Relaxed structures: Ba3Hf2VO9

One point defect at a time was put into Ba3Hf2VO9: Hf vacancy; V-on-Hf antisite; Cu interstitial. The perfect cell has 30 atoms. Its lattice was held, and the atoms relaxed.

Ba3Hf2VO9 (P-3m1), spin-polarized, relaxed in r2SCAN:
{"group": "P-3m1", "cell": {"a": 5.785, "c": 7.108}, "sites": [["Ba", "1a", 0, 0, 0], ["Ba", "2d", "1/3", "2/3", 0.6633], ["Hf", "2d", "1/3", "2/3", 0.1735], ["O", "3e", 0, 0.5, 0], ["O", "6i", 0.1614, 0.3229, 0.3423], ["V", "1b", 0, 0, 0.5]]}

Ba3Hf2VO9 (P-3m1), spin-polarized, relaxed in PBEsol:
{"group": "P-3m1", "cell": {"a": 5.753, "c": 7.056}, "sites": [["Ba", "1a", 0, 0, 0], ["Ba", "2d", "1/3", "2/3", 0.6642], ["Hf", "2d", "1/3", "2/3", 0.1741], ["O", "3e", 0, 0.5, 0], ["O", "6i", 0.1603, 0.3206, 0.3417], ["V", "1b", 0, 0, 0.5]]}

A neutral Hf vacancy in Ba3Hf2VO9 (P-3m1), 30-atom cell, spin-polarized, relaxed in r2SCAN:
29
Lattice="5.7846 0 0 -2.8923 5.0096 0 0 0 14.2156" pbc="T T T"
Ba 0 0 0.154
Hf 2.892 1.67 1.281
O 1.405 0.811 2.305
O 4.38 0.811 2.305
O 2.892 3.387 2.305
Ba 0 3.34 2.61
V 0 0 3.682
O 0 1.501 4.515
O -1.593 4.259 4.515
O 1.593 4.259 4.515
Ba 2.892 1.67 4.809
Ba 0 0 6.948
O 2.892 0.141 7.184
O 1.568 2.434 7.184
O 4.216 2.434 7.184
Hf 2.892 1.67 8.544
Ba 0 3.34 9.377
O 1.36 0.785 9.617
O 4.425 0.785 9.617
O 2.892 3.44 9.617
V 0 0 10.778
O 0 1.569 11.742
O -1.533 4.225 11.742
O 1.533 4.225 11.742
Ba 2.892 1.67 11.919
Hf 0 3.34 13.074
O 2.892 0.017 14.105
O 1.461 2.496 14.105
O 4.323 2.496 14.105

A neutral Hf vacancy in Ba3Hf2VO9 (P-3m1), 30-atom cell, spin-polarized, relaxed in PBEsol:
29
Lattice="5.7534 0 0 -2.8767 4.9826 0 0 0 14.1126" pbc="T T T"
Ba 0 0 0.089
Hf 2.877 1.661 1.251
O 1.385 0.8 2.302
O 4.368 0.8 2.302
O 2.877 3.383 2.302
Ba 0 3.322 2.576
V 0 0 3.654
O 0 1.506 4.489
O -1.573 4.23 4.489
O 1.573 4.23 4.489
Ba 2.877 1.661 4.849
Ba 0 0 6.914
O 2.877 0.072 7.154
O 1.501 2.455 7.154
O 4.253 2.455 7.154
Hf 2.877 1.661 8.375
Ba 0 3.322 9.276
O 1.349 0.779 9.555
O 4.404 0.779 9.555
O 2.877 3.424 9.555
V 0 0 10.636
O 0 1.566 11.681
O -1.521 4.2 11.681
O 1.521 4.2 11.681
Ba 2.877 1.661 11.799
Hf 0 3.322 12.935
O 2.877 0.018 14.027
O 1.454 2.482 14.027
O 4.3 2.482 14.027

A neutral V-on-Hf antisite in Ba3Hf2VO9 (P-3m1), 30-atom cell, spin-polarized, relaxed in r2SCAN:
30
Lattice="5.7846 0 0 -2.8923 5.0096 0 0 0 14.2156" pbc="T T T"
O 2.877 0.008 0.019
O 1.432 2.511 0.019
O 4.322 2.511 0.019
Ba 5.769 0.006 0.051
Hf 2.877 1.676 1.276
O 1.378 0.811 2.482
O 4.376 0.811 2.482
Ba -0.015 3.346 2.484
O 2.877 3.407 2.482
V 5.769 0.006 3.662
O -0.015 1.678 4.768
Ba 2.877 1.676 4.77
O -1.46 4.181 4.768
O 1.43 4.181 4.768
V -0.015 3.346 5.869
Ba 5.769 0.006 7.071
O -1.419 2.536 7.057
O 1.388 2.536 7.057
O -0.015 4.967 7.057
Hf 2.877 1.676 8.259
Ba -0.015 3.346 9.437
O 1.382 0.813 9.502
O 4.372 0.813 9.502
O 2.877 3.402 9.502
V 5.769 0.006 10.643
O -0.015 1.61 11.779
Ba 2.877 1.676 11.801
O -1.519 4.214 11.779
O 1.488 4.214 11.779
Hf -0.015 3.346 13.004

A neutral V-on-Hf antisite in Ba3Hf2VO9 (P-3m1), 30-atom cell, spin-polarized, relaxed in PBEsol:
30
Lattice="5.7534 0 0 -2.8767 4.9826 0 0 0 14.1126" pbc="T T T"
O 2.861 0.009 0.02
O 1.425 2.497 0.02
O 4.298 2.497 0.02
Ba 5.738 0.006 0.05
Hf 2.861 1.667 1.272
O 1.366 0.804 2.473
O 4.357 0.804 2.473
Ba -0.015 3.328 2.47
O 2.861 3.394 2.473
V 5.738 0.006 3.64
O -0.015 1.669 4.736
Ba 2.861 1.667 4.739
O -1.451 4.157 4.736
O 1.421 4.158 4.736
V -0.015 3.328 5.827
Ba 5.738 0.006 7.017
O -1.405 2.526 7.001
O 1.375 2.526 7.001
O -0.015 4.933 7.001
Hf 2.861 1.667 8.203
O 1.375 0.809 9.431
O 4.348 0.809 9.432
Ba -0.015 3.328 9.363
O 2.861 3.384 9.432
V 5.738 0.006 10.562
O -0.015 1.6 11.687
Ba 2.861 1.667 11.719
O -1.512 4.192 11.687
O 1.481 4.192 11.687
Hf -0.015 3.328 12.901

A neutral Cu interstitial in Ba3Hf2VO9 (P-3m1), 30-atom cell, spin-polarized, relaxed in r2SCAN:
{"group": "P-1", "cell": {"a": 5.785, "b": 5.785, "c": 14.216, "alpha": 90.0, "beta": 90.0, "gamma": 120.0}, "sites": [["Ba", "2i", 0.1597, 0.3241, 0.4184], ["Ba", "2i", 0.2169, 0.4144, 0.9006], ["Ba", "2i", 0.4809, 0.9748, 0.2541], ["Cu", "1a", 0, 0, 0], ["Hf", "2i", 0.15, 0.3172, 0.167], ["Hf", "2i", 0.1745, 0.3414, 0.6593], ["O", "2i", 0.0135, 0.5193, 0.7445], ["O", "2i", 0.016, 0.0218, 0.7479], ["O", "2i", 0.1654, 0.8271, 0.4215], ["O", "2i", 0.2046, 0.8573, 0.9087], ["O", "2i", 0.3141, 0.142, 0.0834], ["O", "2i", 0.3167, 0.6513, 0.0799], ["O", "2i", 0.3466, 0.1739, 0.5794], ["O", "2i", 0.3503, 0.6966, 0.5778], ["O", "2i", 0.4834, 0.4762, 0.2542], ["V", "1d", 0.5, 0, 0], ["V", "1f", 0.5, 0, 0.5]]}

A neutral Cu interstitial in Ba3Hf2VO9 (P-3m1), 30-atom cell, spin-polarized, relaxed in PBEsol:
{"group": "P-1", "cell": {"a": 5.753, "b": 5.753, "c": 14.113, "alpha": 90.0, "beta": 90.0, "gamma": 120.0}, "sites": [["Ba", "2i", 0.0195, 0.5131, 0.7554], ["Ba", "2i", 0.3278, 0.1627, 0.0816], ["Ba", "2i", 0.412, 0.2118, 0.6004], ["Cu", "1b", 0, 0, 0.5], ["Hf", "2i", 0.3203, 0.1545, 0.3335], ["Hf", "2i", 0.3392, 0.1716, 0.8418], ["O", "2i", 0.015, 0.0086, 0.7508], ["O", "2i", 0.1449, 0.3231, 0.4183], ["O", "2i", 0.1471, 0.7997, 0.4102], ["O", "2i", 0.1646, 0.8269, 0.9216], ["O", "2i", 0.1653, 0.3432, 0.9203], ["O", "2i", 0.317, 0.6571, 0.0787], ["O", "2i", 0.3396, 0.6751, 0.5775], ["O", "2i", 0.4842, 0.4897, 0.2473], ["O", "2i", 0.4888, 0.9948, 0.2459], ["V", "1c", 0, 0.5, 0], ["V", "1g", 0, 0.5, 0.5]]}
